Relaxed structures: InGa3Al4N8

A uniaxial stress strained InGa3Al4N8 along [001]. Positive strain is tensile. Indices refer to the conventional cell of the ordered crystal (Cm). The atoms and the rest of the lattice relaxed, so that the only stress is the imposed one.

InGa3Al4N8 (Cm), relaxed in r2SCAN (VASP):
{"group": "Cm", "cell": {"a": 21.382, "b": 3.184, "c": 5.541, "beta": 105.02}, "sites": [["Al", "2a", 0.0011, 0.5, 0.1693], ["Al", "2a", 0.1272, 0, 0.4537], ["Al", "2a", 0.2505, 0.5, 0.4168], ["Al", "2a", 0.373, 0.5, 0.2037], ["Ga", "2a", 0.1272, 0.5, 0.9662], ["Ga", "2a", 0.2486, 0, 0.9146], ["Ga", "2a", 0.3711, 0, 0.7099], ["In", "2a", 0.4995, 0.5, 0.6625], ["N", "2a", 0.0345, 0, 0.3402], ["N", "2a", 0.0345, 0.5, 0.8973], ["N", "2a", 0.1539, 0, 0.8114], ["N", "2a", 0.1586, 0.5, 0.3326], ["N", "2a", 0.2769, 0, 0.6054], ["N", "2a", 0.2806, 0.5, 0.1183], ["N", "2a", 0.3965, 0.5, 0.5563], ["N", "2a", 0.4062, 0, 0.082]]}

InGa3Al4N8 (Cm), relaxed in PBEsol (VASP):
{"group": "Cm", "cell": {"a": 21.386, "b": 3.184, "c": 5.536, "beta": 104.97}, "sites": [["Al", "2a", 0.0009, 0.5, 0.8328], ["Al", "2a", 0.1272, 0, 0.8007], ["Al", "2a", 0.2506, 0.5, 0.0844], ["Al", "2a", 0.373, 0.5, 0.5425], ["Ga", "2a", 0.1273, 0.5, 0.2887], ["Ga", "2a", 0.2486, 0, 0.5826], ["Ga", "2a", 0.3712, 0, 0.0319], ["In", "2a", 0.4993, 0.5, 0.3364], ["N", "2a", 0.0344, 0, 0.7283], ["N", "2a", 0.0347, 0.5, 0.1732], ["N", "2a", 0.1541, 0, 0.4956], ["N", "2a", 0.1585, 0.5, 0.9853], ["N", "2a", 0.2771, 0, 0.9476], ["N", "2a", 0.2805, 0.5, 0.4439], ["N", "2a", 0.3964, 0.5, 0.2352], ["N", "2a", 0.4061, 0, 0.731]]}

InGa3Al4N8 (Cm), +0.5% uniaxial strain along [001], relaxed in r2SCAN (VASP):
{"group": "Cm", "cell": {"a": 21.369, "b": 3.179, "c": 5.569, "beta": 105.1}, "sites": [["Al", "2a", 0.0011, 0.5, 0.169], ["Al", "2a", 0.1273, 0, 0.4539], ["Al", "2a", 0.2506, 0.5, 0.4168], ["Al", "2a", 0.3731, 0.5, 0.2039], ["Ga", "2a", 0.1273, 0.5, 0.9667], ["Ga", "2a", 0.2487, 0, 0.9144], ["Ga", "2a", 0.3712, 0, 0.71], ["In", "2a", 0.4997, 0.5, 0.6622], ["N", "2a", 0.0344, 0, 0.3406], ["N", "2a", 0.0344, 0.5, 0.8979], ["N", "2a", 0.1538, 0, 0.8108], ["N", "2a", 0.1585, 0.5, 0.3321], ["N", "2a", 0.2769, 0, 0.606], ["N", "2a", 0.2806, 0.5, 0.1187], ["N", "2a", 0.3965, 0.5, 0.5556], ["N", "2a", 0.4061, 0, 0.0813]]}

InGa3Al4N8 (Cm), +0.5% uniaxial strain along [001], relaxed in PBEsol (VASP):
{"group": "Cm", "cell": {"a": 21.373, "b": 3.179, "c": 5.564, "beta": 105.06}, "sites": [["Al", "2a", 0.0009, 0.5, 0.833], ["Al", "2a", 0.1273, 0, 0.8006], ["Al", "2a", 0.2507, 0.5, 0.0845], ["Al", "2a", 0.373, 0.5, 0.5423], ["Ga", "2a", 0.1273, 0.5, 0.2884], ["Ga", "2a", 0.2486, 0, 0.5828], ["Ga", "2a", 0.3713, 0, 0.0319], ["In", "2a", 0.4995, 0.5, 0.337], ["N", "2a", 0.0343, 0, 0.7277], ["N", "2a", 0.0346, 0.5, 0.1724], ["N", "2a", 0.154, 0, 0.496], ["N", "2a", 0.1585, 0.5, 0.9858], ["N", "2a", 0.2771, 0, 0.9469], ["N", "2a", 0.2804, 0.5, 0.4432], ["N", "2a", 0.3964, 0.5, 0.2359], ["N", "2a", 0.406, 0, 0.7315]]}

InGa3Al4N8 (Cm), +1% uniaxial strain along [001], relaxed in r2SCAN (VASP):
{"group": "Cm", "cell": {"a": 21.355, "b": 3.174, "c": 5.597, "beta": 105.19}, "sites": [["Al", "2a", 0.1269, 0, 0.7959], ["Al", "2a", 0.2493, 0, 0.5833], ["Al", "2a", 0.3727, 0.5, 0.5459], ["Al", "2a", 0.499, 0, 0.8313], ["Ga", "2a", 0.1287, 0.5, 0.2898], ["Ga", "2a", 0.2513, 0.5, 0.0859], ["Ga", "2a", 0.3727, 0, 0.0328], ["In", "2a", 0.0001, 0, 0.338], ["N", "2a", 0.094, 0.5, 0.9192], ["N", "2a", 0.1035, 0, 0.445], ["N", "2a", 0.2195, 0, 0.8809], ["N", "2a", 0.2231, 0.5, 0.3935], ["N", "2a", 0.3415, 0, 0.6683], ["N", "2a", 0.3463, 0.5, 0.1897], ["N", "2a", 0.4657, 0.5, 0.659], ["N", "2a", 0.4657, 0, 0.1015]]}

InGa3Al4N8 (Cm), +1% uniaxial strain along [001], relaxed in PBEsol (VASP):
{"group": "Cm", "cell": {"a": 21.359, "b": 3.175, "c": 5.591, "beta": 105.15}, "sites": [["Al", "2a", 0.0009, 0.5, 0.8333], ["Al", "2a", 0.1273, 0, 0.8005], ["Al", "2a", 0.2508, 0.5, 0.0847], ["Al", "2a", 0.373, 0.5, 0.5422], ["Ga", "2a", 0.1274, 0.5, 0.2881], ["Ga", "2a", 0.2486, 0, 0.583], ["Ga", "2a", 0.3714, 0, 0.032], ["In", "2a", 0.4997, 0.5, 0.3377], ["N", "2a", 0.0342, 0, 0.7271], ["N", "2a", 0.0345, 0.5, 0.1716], ["N", "2a", 0.1539, 0, 0.4964], ["N", "2a", 0.1584, 0.5, 0.9863], ["N", "2a", 0.2771, 0, 0.9462], ["N", "2a", 0.2803, 0.5, 0.4425], ["N", "2a", 0.3964, 0.5, 0.2365], ["N", "2a", 0.4059, 0, 0.7319]]}

InGa3Al4N8 (Cm), +1.5% uniaxial strain along [001], relaxed in r2SCAN (VASP):
{"group": "Cm", "cell": {"a": 21.341, "b": 3.17, "c": 5.625, "beta": 105.27}, "sites": [["Al", "2a", 0.1269, 0, 0.7956], ["Al", "2a", 0.2493, 0, 0.5833], ["Al", "2a", 0.3727, 0.5, 0.5457], ["Al", "2a", 0.499, 0, 0.8316], ["Ga", "2a", 0.1285, 0.5, 0.2896], ["Ga", "2a", 0.2513, 0.5, 0.0861], ["Ga", "2a", 0.3727, 0, 0.0323], ["In", "2a", 0.4999, 0.5, 0.3383], ["N", "2a", 0.0941, 0.5, 0.9197], ["N", "2a", 0.1035, 0, 0.4456], ["N", "2a", 0.2196, 0, 0.8805], ["N", "2a", 0.2231, 0.5, 0.393], ["N", "2a", 0.3415, 0, 0.6688], ["N", "2a", 0.3464, 0.5, 0.1902], ["N", "2a", 0.4657, 0.5, 0.6587], ["N", "2a", 0.4658, 0, 0.101]]}

InGa3Al4N8 (Cm), +1.5% uniaxial strain along [001], relaxed in PBEsol (VASP):
{"group": "Cm", "cell": {"a": 21.344, "b": 3.17, "c": 5.619, "beta": 105.24}, "sites": [["Al", "2a", 0.0009, 0.5, 0.8336], ["Al", "2a", 0.1274, 0, 0.8004], ["Al", "2a", 0.2509, 0.5, 0.0848], ["Al", "2a", 0.3731, 0.5, 0.542], ["Ga", "2a", 0.1274, 0.5, 0.2878], ["Ga", "2a", 0.2487, 0, 0.5832], ["Ga", "2a", 0.3715, 0, 0.032], ["In", "2a", 0.4999, 0.5, 0.3383], ["N", "2a", 0.0342, 0, 0.7266], ["N", "2a", 0.0344, 0.5, 0.1709], ["N", "2a", 0.1538, 0, 0.4968], ["N", "2a", 0.1584, 0.5, 0.9868], ["N", "2a", 0.2771, 0, 0.9455], ["N", "2a", 0.2802, 0.5, 0.4419], ["N", "2a", 0.3964, 0.5, 0.2371], ["N", "2a", 0.4058, 0, 0.7323]]}

InGa3Al4N8 (Cm), +1.5% uniaxial strain along [001], other dimensions held, relaxed in r2SCAN (VASP):
{"group": "Cm", "cell": {"a": 21.404, "b": 3.184, "c": 5.625, "beta": 105.23}, "sites": [["Al", "2a", 0.0011, 0.5, 0.1685], ["Al", "2a", 0.1273, 0, 0.4542], ["Al", "2a", 0.2507, 0.5, 0.4168], ["Al", "2a", 0.3731, 0.5, 0.2042], ["Ga", "2a", 0.1273, 0.5, 0.9674], ["Ga", "2a", 0.2487, 0, 0.914], ["Ga", "2a", 0.3714, 0, 0.71], ["In", "2a", 0, 0, 0.6621], ["N", "2a", 0.0343, 0.5, 0.8986], ["N", "2a", 0.0343, 0, 0.3411], ["N", "2a", 0.1537, 0, 0.8103], ["N", "2a", 0.1585, 0.5, 0.3316], ["N", "2a", 0.2769, 0, 0.6066], ["N", "2a", 0.2804, 0.5, 0.1192], ["N", "2a", 0.3965, 0.5, 0.5548], ["N", "2a", 0.4059, 0, 0.0805]]}

InGa3Al4N8 (Cm), +1.5% uniaxial strain along [001], other dimensions held, relaxed in PBEsol (VASP):
{"group": "Cm", "cell": {"a": 21.408, "b": 3.184, "c": 5.619, "beta": 105.19}, "sites": [["Al", "2a", 0.0009, 0.5, 0.8335], ["Al", "2a", 0.1273, 0, 0.8004], ["Al", "2a", 0.2508, 0.5, 0.0846], ["Al", "2a", 0.3731, 0.5, 0.5421], ["Ga", "2a", 0.1274, 0.5, 0.288], ["Ga", "2a", 0.2487, 0, 0.5831], ["Ga", "2a", 0.3714, 0, 0.0323], ["In", "2a", 0.4999, 0.5, 0.3378], ["N", "2a", 0.0342, 0, 0.7268], ["N", "2a", 0.0345, 0.5, 0.1714], ["N", "2a", 0.1539, 0, 0.4964], ["N", "2a", 0.1584, 0.5, 0.9863], ["N", "2a", 0.2771, 0, 0.9461], ["N", "2a", 0.2803, 0.5, 0.4423], ["N", "2a", 0.3965, 0.5, 0.2368], ["N", "2a", 0.4059, 0, 0.732]]}
